Relaxed structures: PuSe2

Biaxial strain was applied to PuSe2 in the (001) plane. Positive strain is tensile. The atoms and the rest of the lattice relaxed, so that the only stress is the imposed one.

PuSe2 (P4/nmm), spin-polarized, unstable to distortion according to a learned potential, relaxed in PBEsol (our DFT code):
{"group": "P4/nmm", "origin": 2, "cell": {"a": 4.04, "c": 8.065}, "sites": [["Pu", "2c", 0.25, 0.25, 0.7239], ["Se", "2a", 0.25, 0.75, 0], ["Se", "2c", 0.25, 0.25, 0.3597]]}

PuSe2 (P4/nmm), spin-polarized, unstable to distortion according to a learned potential, relaxed in r2SCAN (VASP):
{"group": "P4/nmm", "origin": 2, "cell": {"a": 4.137, "c": 8.336}, "sites": [["Pu", "2c", 0.25, 0.25, 0.7267], ["Se", "2a", 0.25, 0.75, 0], ["Se", "2c", 0.25, 0.25, 0.3622]]}

PuSe2 (P4/nmm), +0.5% biaxial strain in the (001) plane, spin-polarized, relaxed in PBEsol (our DFT code):
{"group": "P4/nmm", "origin": 2, "cell": {"a": 4.06, "c": 8.038}, "sites": [["Pu", "2c", 0.25, 0.25, 0.7239], ["Se", "2a", 0.25, 0.75, 0], ["Se", "2c", 0.25, 0.25, 0.3593]]}

PuSe2 (P4/nmm), +0.5% biaxial strain in the (001) plane, spin-polarized, relaxed in r2SCAN (VASP):
{"group": "P4/nmm", "origin": 2, "cell": {"a": 4.158, "c": 8.306}, "sites": [["Pu", "2c", 0.25, 0.25, 0.7267], ["Se", "2a", 0.25, 0.75, 0], ["Se", "2c", 0.25, 0.25, 0.362]]}

PuSe2 (P4/nmm), +1% biaxial strain in the (001) plane, spin-polarized, relaxed in PBEsol (our DFT code):
{"group": "P4/nmm", "origin": 2, "cell": {"a": 4.08, "c": 8.012}, "sites": [["Pu", "2c", 0.25, 0.25, 0.7239], ["Se", "2a", 0.25, 0.75, 0], ["Se", "2c", 0.25, 0.25, 0.3589]]}

PuSe2 (P4/nmm), +1% biaxial strain in the (001) plane, spin-polarized, relaxed in r2SCAN (VASP):
{"group": "P4/nmm", "origin": 2, "cell": {"a": 4.179, "c": 8.277}, "sites": [["Pu", "2c", 0.25, 0.25, 0.7267], ["Se", "2a", 0.25, 0.75, 0], ["Se", "2c", 0.25, 0.25, 0.3618]]}

PuSe2 (P4/nmm), +1.5% biaxial strain in the (001) plane, spin-polarized, relaxed in PBEsol (our DFT code):
{"group": "P4/nmm", "origin": 2, "cell": {"a": 4.1, "c": 7.986}, "sites": [["Pu", "2c", 0.25, 0.25, 0.724], ["Se", "2a", 0.25, 0.75, 0], ["Se", "2c", 0.25, 0.25, 0.3586]]}

PuSe2 (P4/nmm), +1.5% biaxial strain in the (001) plane, spin-polarized, relaxed in r2SCAN (VASP):
{"group": "P4/nmm", "origin": 2, "cell": {"a": 4.2, "c": 8.248}, "sites": [["Pu", "2c", 0.25, 0.25, 0.7267], ["Se", "2a", 0.25, 0.75, 0], ["Se", "2c", 0.25, 0.25, 0.3616]]}

PuSe2 (P4/nmm), +1.5% biaxial strain in the (001) plane, other dimensions held, spin-polarized, relaxed in PBEsol (our DFT code):
{"group": "P4/nmm", "origin": 2, "cell": {"a": 4.1, "c": 8.065}, "sites": [["Pu", "2c", 0.25, 0.25, 0.7242], ["Se", "2a", 0.25, 0.75, 0], ["Se", "2c", 0.25, 0.25, 0.3593]]}

PuSe2 (P4/nmm), +1.5% biaxial strain in the (001) plane, other dimensions held, spin-polarized, relaxed in r2SCAN (VASP):
{"group": "P4/nmm", "origin": 2, "cell": {"a": 4.2, "c": 8.334}, "sites": [["Pu", "2c", 0.25, 0.25, 0.7267], ["Se", "2a", 0.25, 0.75, 0], ["Se", "2c", 0.25, 0.25, 0.362]]}
